Relaxed structures: Ta2TiC3

In Ta2TiC3, one C atom in 24 (site 4 of 4) was replaced by N, Si or Cl. All runs used one cell of 48 atoms, in which the atoms and the lattice relaxed.

Ta2TiC3 (P-3m1), relaxed in HSE06:
{"group": "P-3m1", "cell": {"a": 3.118, "c": 15.236}, "sites": [["C", "1a", 0, 0, 0], ["C", "1b", 0, 0, 0.5], ["C", "2d", "1/3", "2/3", 0.162], ["C", "2d", "1/3", "2/3", 0.6696], ["Ta", "2c", 0, 0, 0.2453], ["Ta", "2d", "1/3", "2/3", 0.4154], ["Ti", "2d", "1/3", "2/3", 0.9203]]}

Ta2TiC3 (P-3m1), relaxed in HSE12:
{"group": "P-3m1", "cell": {"a": 3.115, "c": 15.219}, "sites": [["C", "1a", 0, 0, 0], ["C", "1b", 0, 0, 0.5], ["C", "2d", "1/3", "2/3", 0.1619], ["C", "2d", "1/3", "2/3", 0.6696], ["Ta", "2c", 0, 0, 0.2454], ["Ta", "2d", "1/3", "2/3", 0.4154], ["Ti", "2d", "1/3", "2/3", 0.9203]]}

N substituting for C (site 4 of 4) in Ta2TiC3 (P-3m1), 1 in 24, relaxed in r2SCAN:
{"group": "P-3m1", "cell": {"a": 6.259, "c": 15.282}, "sites": [["C", "1a", 0, 0, 0], ["C", "2d", "1/3", "2/3", 0.3293], ["C", "2d", "1/3", "2/3", 0.8366], ["C", "3e", 0, 0.5, 0], ["C", "3f", 0, 0.5, 0.5], ["C", "6i", 0.1659, 0.3317, 0.6684], ["C", "6i", 0.1662, 0.3324, 0.1628], ["N", "1b", 0, 0, 0.5], ["Ta", "2c", 0, 0, 0.2458], ["Ta", "2d", "1/3", "2/3", 0.5845], ["Ta", "6i", 0.0023, 0.5011, 0.2458], ["Ta", "6i", 0.1725, 0.345, 0.4148], ["Ti", "2d", "1/3", "2/3", 0.0795], ["Ti", "6i", 0.1666, 0.3332, 0.92]]}

N substituting for C (site 4 of 4) in Ta2TiC3 (P-3m1), 1 in 24, relaxed in PBEsol:
{"group": "P-3m1", "cell": {"a": 6.223, "c": 15.184}, "sites": [["C", "1a", 0, 0, 0], ["C", "2d", "1/3", "2/3", 0.3292], ["C", "2d", "1/3", "2/3", 0.8375], ["C", "3e", 0, 0.5, 0], ["C", "3f", 0, 0.5, 0.5], ["C", "6i", 0.166, 0.3319, 0.669], ["C", "6i", 0.1663, 0.3326, 0.1618], ["N", "1b", 0, 0, 0.5], ["Ta", "2c", 0, 0, 0.2453], ["Ta", "2d", "1/3", "2/3", 0.5846], ["Ta", "6i", 0.002, 0.501, 0.2453], ["Ta", "6i", 0.1717, 0.3433, 0.4149], ["Ti", "2d", "1/3", "2/3", 0.0794], ["Ti", "6i", 0.1666, 0.3332, 0.9202]]}

N substituting for C (site 4 of 4) in Ta2TiC3 (P-3m1), 1 in 24, relaxed in r2SCAN+SOC:
{"group": "P-3m1", "cell": {"a": 6.256, "c": 15.279}, "sites": [["C", "1a", 0, 0, 0], ["C", "2d", "1/3", "2/3", 0.3292], ["C", "2d", "1/3", "2/3", 0.8365], ["C", "3e", 0, 0.5, 0], ["C", "3f", 0, 0.5, 0.5], ["C", "6i", 0.1658, 0.3317, 0.6684], ["C", "6i", 0.1662, 0.3324, 0.1629], ["N", "1b", 0, 0, 0.5], ["Ta", "2c", 0, 0, 0.2459], ["Ta", "2d", "1/3", "2/3", 0.5845], ["Ta", "6i", 0.0023, 0.5012, 0.2459], ["Ta", "6i", 0.1726, 0.3452, 0.4148], ["Ti", "2d", "1/3", "2/3", 0.0795], ["Ti", "6i", 0.1666, 0.3332, 0.92]]}

N substituting for C (site 4 of 4) in Ta2TiC3 (P-3m1), 1 in 24, relaxed in HSE06:
{"group": "P-3m1", "cell": {"a": 6.235, "c": 15.222}, "sites": [["C", "1a", 0, 0, 0], ["C", "2d", "1/3", "2/3", 0.3292], ["C", "2d", "1/3", "2/3", 0.8374], ["C", "3e", 0, 0.5, 0], ["C", "3f", 0, 0.5, 0.5], ["C", "6i", 0.1659, 0.3318, 0.6687], ["C", "6i", 0.1662, 0.3324, 0.162], ["N", "1b", 0, 0, 0.5], ["Ta", "2c", 0, 0, 0.2456], ["Ta", "2d", "1/3", "2/3", 0.5845], ["Ta", "6i", 0.0024, 0.5012, 0.2458], ["Ta", "6i", 0.1722, 0.3445, 0.4147], ["Ti", "2d", "1/3", "2/3", 0.0794], ["Ti", "6i", 0.1667, 0.3333, 0.9201]]}

N substituting for C (site 4 of 4) in Ta2TiC3 (P-3m1), 1 in 24, relaxed in HSE12:
{"group": "P-3m1", "cell": {"a": 6.227, "c": 15.205}, "sites": [["C", "1a", 0, 0, 0], ["C", "2d", "1/3", "2/3", 0.3291], ["C", "2d", "1/3", "2/3", 0.8376], ["C", "3e", 0, 0.5, 0], ["C", "3f", 0, 0.5, 0.5], ["C", "6i", 0.1658, 0.3317, 0.6687], ["C", "6i", 0.1662, 0.3324, 0.1619], ["N", "1b", 0, 0, 0.5], ["Ta", "2c", 0, 0, 0.2456], ["Ta", "2d", "1/3", "2/3", 0.5844], ["Ta", "6i", 0.0025, 0.5013, 0.246], ["Ta", "6i", 0.1724, 0.3447, 0.4146], ["Ti", "2d", "1/3", "2/3", 0.0794], ["Ti", "6i", 0.1667, 0.3334, 0.9201]]}

Si substituting for C (site 4 of 4) in Ta2TiC3 (P-3m1), 1 in 24, relaxed in r2SCAN:
{"group": "P-3m1", "cell": {"a": 6.301, "c": 15.423}, "sites": [["C", "1a", 0, 0, 0], ["C", "2d", "1/3", "2/3", 0.322], ["C", "2d", "1/3", "2/3", 0.839], ["C", "3e", 0, 0.5, 0], ["C", "3f", 0, 0.5, 0.5], ["C", "6i", 0.166, 0.332, 0.1612], ["C", "6i", 0.1671, 0.3342, 0.6716], ["Si", "1b", 0, 0, 0.5], ["Ta", "2c", 0, 0, 0.2425], ["Ta", "2d", "1/3", "2/3", 0.5838], ["Ta", "6i", 0.0001, 0.5001, 0.7569], ["Ta", "6i", 0.1776, 0.3553, 0.4079], ["Ti", "2d", "1/3", "2/3", 0.0785], ["Ti", "6i", 0.1665, 0.3331, 0.9211]]}

Si substituting for C (site 4 of 4) in Ta2TiC3 (P-3m1), 1 in 24, relaxed in PBEsol:
{"group": "P-3m1", "cell": {"a": 6.265, "c": 15.324}, "sites": [["C", "1a", 0, 0, 0], ["C", "2d", "1/3", "2/3", 0.3215], ["C", "2d", "1/3", "2/3", 0.84], ["C", "3e", 0, 0.5, 0], ["C", "3f", 0, 0.5, 0.5], ["C", "6i", 0.1661, 0.3322, 0.1602], ["C", "6i", 0.1671, 0.3341, 0.6719], ["Si", "1b", 0, 0, 0.5], ["Ta", "2c", 0, 0, 0.2422], ["Ta", "2d", "1/3", "2/3", 0.584], ["Ta", "6i", 0.0004, 0.5002, 0.7576], ["Ta", "6i", 0.1777, 0.3553, 0.4074], ["Ti", "2d", "1/3", "2/3", 0.0784], ["Ti", "6i", 0.1665, 0.333, 0.9213]]}

Si substituting for C (site 4 of 4) in Ta2TiC3 (P-3m1), 1 in 24, relaxed in r2SCAN+SOC:
{"group": "P-3m1", "cell": {"a": 6.299, "c": 15.42}, "sites": [["C", "1a", 0, 0, 0], ["C", "2d", "1/3", "2/3", 0.322], ["C", "2d", "1/3", "2/3", 0.8389], ["C", "3e", 0, 0.5, 0], ["C", "3f", 0, 0.5, 0.5], ["C", "6i", 0.166, 0.332, 0.1613], ["C", "6i", 0.1671, 0.3342, 0.6716], ["Si", "1b", 0, 0, 0.5], ["Ta", "2c", 0, 0, 0.2426], ["Ta", "2d", "1/3", "2/3", 0.5838], ["Ta", "6i", 0.0001, 0.5001, 0.7568], ["Ta", "6i", 0.1777, 0.3553, 0.4079], ["Ti", "2d", "1/3", "2/3", 0.0785], ["Ti", "6i", 0.1665, 0.3331, 0.9211]]}

Si substituting for C (site 4 of 4) in Ta2TiC3 (P-3m1), 1 in 24, relaxed in HSE06:
{"group": "P-3m1", "cell": {"a": 6.277, "c": 15.369}, "sites": [["C", "1a", 0, 0, 0], ["C", "2d", "1/3", "2/3", 0.3219], ["C", "2d", "1/3", "2/3", 0.8399], ["C", "3e", 0, 0.5, 0], ["C", "3f", 0, 0.5, 0.5], ["C", "6i", 0.166, 0.3319, 0.1603], ["C", "6i", 0.167, 0.3341, 0.6718], ["Si", "1b", 0, 0, 0.5], ["Ta", "2c", 0, 0, 0.2423], ["Ta", "2d", "1/3", "2/3", 0.5837], ["Ta", "6i", 0, 0.5, 0.2431], ["Ta", "6i", 0.1775, 0.3551, 0.4075], ["Ti", "2d", "1/3", "2/3", 0.0784], ["Ti", "6i", 0.1666, 0.3332, 0.9211]]}

Si substituting for C (site 4 of 4) in Ta2TiC3 (P-3m1), 1 in 24, relaxed in HSE12:
{"group": "P-3m1", "cell": {"a": 6.269, "c": 15.354}, "sites": [["C", "1a", 0, 0, 0], ["C", "2d", "1/3", "2/3", 0.3219], ["C", "2d", "1/3", "2/3", 0.84], ["C", "3e", 0, 0.5, 0], ["C", "3f", 0, 0.5, 0.5], ["C", "6i", 0.1659, 0.3319, 0.1602], ["C", "6i", 0.167, 0.334, 0.6719], ["Si", "1b", 0, 0, 0.5], ["Ta", "2c", 0, 0, 0.2422], ["Ta", "2d", "1/3", "2/3", 0.5836], ["Ta", "6i", 0.0002, 0.5001, 0.2432], ["Ta", "6i", 0.1775, 0.355, 0.4074], ["Ti", "2d", "1/3", "2/3", 0.0784], ["Ti", "6i", 0.1666, 0.3333, 0.9211]]}

Cl substituting for C (site 4 of 4) in Ta2TiC3 (P-3m1), 1 in 24, relaxed in r2SCAN:
{"group": "P-3m1", "cell": {"a": 6.294, "c": 15.487}, "sites": [["C", "1a", 0, 0, 0], ["C", "2d", "1/3", "2/3", 0.3152], ["C", "2d", "1/3", "2/3", 0.8389], ["C", "3e", 0, 0.5, 0], ["C", "3f", 0, 0.5, 0.5], ["C", "6i", 0.1653, 0.3306, 0.1606], ["C", "6i", 0.1658, 0.3317, 0.6702], ["Cl", "1b", 0, 0, 0.5], ["Ta", "2c", 0, 0, 0.243], ["Ta", "2d", "1/3", "2/3", 0.5815], ["Ta", "6i", 0.0022, 0.5011, 0.2426], ["Ta", "6i", 0.1869, 0.3738, 0.4035], ["Ti", "2d", "1/3", "2/3", 0.0778], ["Ti", "6i", 0.1664, 0.3327, 0.9211]]}

Cl substituting for C (site 4 of 4) in Ta2TiC3 (P-3m1), 1 in 24, relaxed in PBEsol:
{"group": "P-3m1", "cell": {"a": 6.258, "c": 15.369}, "sites": [["C", "1a", 0, 0, 0], ["C", "2d", "1/3", "2/3", 0.3163], ["C", "2d", "1/3", "2/3", 0.8398], ["C", "3e", 0, 0.5, 0], ["C", "3f", 0, 0.5, 0.5], ["C", "6i", 0.1655, 0.3309, 0.1598], ["C", "6i", 0.1659, 0.3319, 0.6705], ["Cl", "1b", 0, 0, 0.5], ["Ta", "2c", 0, 0, 0.2427], ["Ta", "2d", "1/3", "2/3", 0.5822], ["Ta", "6i", 0.0019, 0.5009, 0.2422], ["Ta", "6i", 0.1854, 0.3709, 0.4039], ["Ti", "2d", "1/3", "2/3", 0.078], ["Ti", "6i", 0.1664, 0.3328, 0.9212]]}

Cl substituting for C (site 4 of 4) in Ta2TiC3 (P-3m1), 1 in 24, relaxed in r2SCAN+SOC:
{"group": "P-3m1", "cell": {"a": 6.292, "c": 15.483}, "sites": [["C", "1a", 0, 0, 0], ["C", "2d", "1/3", "2/3", 0.3152], ["C", "2d", "1/3", "2/3", 0.8389], ["C", "3e", 0, 0.5, 0], ["C", "3f", 0, 0.5, 0.5], ["C", "6i", 0.1653, 0.3306, 0.1607], ["C", "6i", 0.1658, 0.3316, 0.6701], ["Cl", "1b", 0, 0, 0.5], ["Ta", "2c", 0, 0, 0.2431], ["Ta", "2d", "1/3", "2/3", 0.5815], ["Ta", "6i", 0.0022, 0.5011, 0.2426], ["Ta", "6i", 0.1869, 0.3739, 0.4035], ["Ti", "2d", "1/3", "2/3", 0.0779], ["Ti", "6i", 0.1664, 0.3327, 0.9211]]}

Cl substituting for C (site 4 of 4) in Ta2TiC3 (P-3m1), 1 in 24, relaxed in HSE06:
{"group": "P-3m1", "cell": {"a": 6.271, "c": 15.423}, "sites": [["C", "1a", 0, 0, 0], ["C", "2d", "1/3", "2/3", 0.3155], ["C", "2d", "1/3", "2/3", 0.8397], ["C", "3e", 0, 0.5, 0], ["C", "3f", 0, 0.5, 0.5], ["C", "6i", 0.1653, 0.3307, 0.1599], ["C", "6i", 0.1659, 0.3318, 0.6704], ["Cl", "1b", 0, 0, 0.5], ["Ta", "2c", 0, 0, 0.2428], ["Ta", "2d", "1/3", "2/3", 0.5817], ["Ta", "6i", 0.0027, 0.5014, 0.2427], ["Ta", "6i", 0.1865, 0.373, 0.4035], ["Ti", "2d", "1/3", "2/3", 0.0779], ["Ti", "6i", 0.1664, 0.3329, 0.9212]]}

Cl substituting for C (site 4 of 4) in Ta2TiC3 (P-3m1), 1 in 24, relaxed in HSE12:
{"group": "P-3m1", "cell": {"a": 6.264, "c": 15.41}, "sites": [["C", "1a", 0, 0, 0], ["C", "2d", "1/3", "2/3", 0.3152], ["C", "2d", "1/3", "2/3", 0.8398], ["C", "3e", 0, 0.5, 0], ["C", "3f", 0, 0.5, 0.5], ["C", "6i", 0.1653, 0.3306, 0.1598], ["C", "6i", 0.1659, 0.3318, 0.6704], ["Cl", "1b", 0, 0, 0.5], ["Ta", "2c", 0, 0, 0.2427], ["Ta", "2d", "1/3", "2/3", 0.5817], ["Ta", "6i", 0.003, 0.5015, 0.2428], ["Ta", "6i", 0.1867, 0.3735, 0.4035], ["Ti", "2d", "1/3", "2/3", 0.0778], ["Ti", "6i", 0.1664, 0.3329, 0.9212]]}
